Relaxed structures: Ta2SbAsO10

In Ta2SbAsO10 at 10 GPa, every O atom was replaced by S or Se. Each began in the structure of Ta2SbAsO10, and the atoms and the lattice relaxed at 10 GPa within its symmetry.

Ta2SbAsS10 (Pm), at 10 GPa, relaxed in PBE (doubtful: the result may have an error that comes from the set-up or the analysis):
{"group": "Pm", "cell": {"a": 4.848, "b": 4.715, "c": 11.524, "beta": 100.17}, "sites": [["As", "1a", 0.9443, 0, 0.1655], ["S", "1a", 0.1327, 0, 0.3638], ["S", "1a", 0.2781, 0, 0.7773], ["S", "1a", 0.3811, 0, 0.0063], ["S", "1a", 0.4845, 0, 0.1963], ["S", "1a", 0.8294, 0, 0.5938], ["S", "1b", 0.214, 0.5, 0.7808], ["S", "1b", 0.3255, 0.5, 0.5297], ["S", "1b", 0.7135, 0.5, 0.789], ["S", "1b", 0.7779, 0.5, 0.3739], ["S", "1b", 0.9881, 0.5, 0.1246], ["Sb", "1a", 0.7844, 0, 0.8923], ["Ta", "1b", 0.2966, 0.5, 0.3146], ["Ta", "1b", 0.8499, 0.5, 0.592]]}
